Relaxed structures: VCoSi

In strained VCoSi, one V atom in 8 was replaced by Nb, Hf or Ta. All runs used one cell of 24 atoms, in which the atoms and the lattice normal to the strained plane relaxed.

VCoSi (I-4m2), under -1% of biaxial strain in the (001) plane (on the ordered crystal's own axes), relaxed in PBEsol (VASP):
{"group": "I-4m2", "cell": {"a": 3.753, "c": 5.406}, "sites": [["Co", "2a", 0, 0, 0], ["Si", "2c", 0, 0.5, 0.25], ["V", "2d", 0, 0.5, 0.75]]}

Nb substituting for V in VCoSi (I-4m2), under -1% of biaxial strain in the (001) plane (on the ordered crystal's own axes), 1 in 8, relaxed in PBEsol (VASP):
{"group": "I-4m2", "cell": {"a": 7.507, "c": 10.92}, "sites": [["Co", "8i", 0, 0.2451, 0.3773], ["Co", "8i", 0, 0.2501, 0.8751], ["Nb", "2c", 0, 0.5, 0.25], ["Si", "2a", 0, 0, 0], ["Si", "2b", 0, 0, 0.5], ["Si", "4f", 0, 0.5, 0.5027], ["Si", "8h", 0.2465, 0.2535, 0.75], ["V", "2d", 0, 0.5, 0.75], ["V", "4e", 0, 0, 0.25], ["V", "8g", 0.2498, 0.2498, 0.5]]}

Hf substituting for V in VCoSi (I-4m2), under -1% of biaxial strain in the (001) plane (on the ordered crystal's own axes), 1 in 8, relaxed in PBEsol (VASP):
{"group": "I-4m2", "cell": {"a": 7.507, "c": 10.991}, "sites": [["Co", "8i", 0, 0.2405, 0.3795], ["Co", "8i", 0, 0.2496, 0.8754], ["Hf", "2c", 0, 0.5, 0.25], ["Si", "2a", 0, 0, 0], ["Si", "2b", 0, 0, 0.5], ["Si", "4f", 0, 0.5, 0.504], ["Si", "8h", 0.2448, 0.2552, 0.75], ["V", "2d", 0, 0.5, 0.75], ["V", "4e", 0, 0, 0.2496], ["V", "8g", 0.2499, 0.2499, 0]]}

Ta substituting for V in VCoSi (I-4m2), under -1% of biaxial strain in the (001) plane (on the ordered crystal's own axes), 1 in 8, relaxed in PBEsol (VASP):
{"group": "I-4m2", "cell": {"a": 7.507, "c": 10.924}, "sites": [["Co", "8i", 0, 0.2446, 0.3774], ["Co", "8i", 0, 0.2502, 0.8751], ["Si", "2a", 0, 0, 0], ["Si", "2b", 0, 0, 0.5], ["Si", "4f", 0, 0.5, 0.5024], ["Si", "8h", 0.2467, 0.2533, 0.75], ["Ta", "2c", 0, 0.5, 0.25], ["V", "2d", 0, 0.5, 0.75], ["V", "4e", 0, 0, 0.25], ["V", "8g", 0.2498, 0.2498, 0.5]]}
